Relaxed structures: MoSeTe

In a sheet of MoSeTe, every Mo atom was replaced by V, W or Re. Each began in the structure of MoSeTe, and the atoms and the in-plane lattice relaxed within its symmetry.

A sheet of VSeTe, spin-polarized, relaxed in PBE (GPAW):
6
Lattice="6.0025 0 0 0 3.4624 0 0 0 16.5674" pbc="T T F"
Te 4.075 0 6.517
Se 1.09 1.731 6.688
V 2.012 0 8.284
V 5.161 1.731 8.284
Se 1.09 1.731 9.879
Te 4.075 0 10.051

A sheet of WSeTe, relaxed in PBE (GPAW):
6
Lattice="5.9346 0 0 0 3.4352 0 0 0 16.6784" pbc="T T F"
Te 4.029 0 6.506
Se 1.081 1.718 6.676
W 1.999 0 8.339
W 5.088 1.718 8.339
Se 1.081 1.718 10.003
Te 4.029 0 10.172

A sheet of ReSeTe, unstable to distortion according to a learned potential, relaxed in PBE (GPAW):
6
Lattice="6.1736 0 0 0 3.2758 0 0 0 16.6368" pbc="T T F"
Se 1.146 1.638 6.486
Te 4.122 0 6.737
Re 1.831 0 8.318
Re 5.635 1.638 8.318
Te 4.122 0 9.9
Se 1.146 1.638 10.151

A sheet of VSeTe, held on the lattice of MoSeTe, spin-polarized, relaxed in PBE (GPAW):
6
Lattice="5.9294 0 0 0 3.4326 0 0 0 16.6667" pbc="T T F"
Te 4.026 0 6.55
Se 1.077 1.716 6.731
V 1.992 0 8.334
V 5.092 1.716 8.334
Se 1.077 1.716 9.936
Te 4.026 0 10.117
